Relaxed structures: Hf2BO

In Hf2BO, a fraction x of the B atoms was replaced by N. Every composition used one cell of 16 atoms with 4 of these sites, and the atoms and the lattice relaxed.

Hf2BO (R-3m), relaxed in PBEsol (VASP):
{"group": "R-3m", "cell": {"a": 3.308, "c": 15.956}, "sites": [["B", "3a", 0, 0, 0], ["Hf", "6c", 0, 0, 0.2528], ["O", "3b", 0, 0, 0.5]]}

Hf4BNO2 (P2/m), relaxed in PBEsol (VASP):
{"group": "P2/m", "cell": {"a": 5.589, "b": 3.244, "c": 5.622, "beta": 109.78}, "sites": [["B", "1e", 0.5, 0.5, 0], ["Hf", "2m", 0.2526, 0, 0.7641], ["Hf", "2n", 0.2435, 0.5, 0.2303], ["N", "1a", 0, 0, 0], ["O", "1f", 0, 0.5, 0.5], ["O", "1g", 0.5, 0, 0.5]]}

Hf2NO (R-3m), relaxed in PBEsol (VASP):
{"group": "R-3m", "cell": {"a": 3.204, "c": 15.349}, "sites": [["Hf", "6c", 0, 0, 0.2561], ["N", "3a", 0, 0, 0], ["O", "3b", 0, 0, 0.5]]}
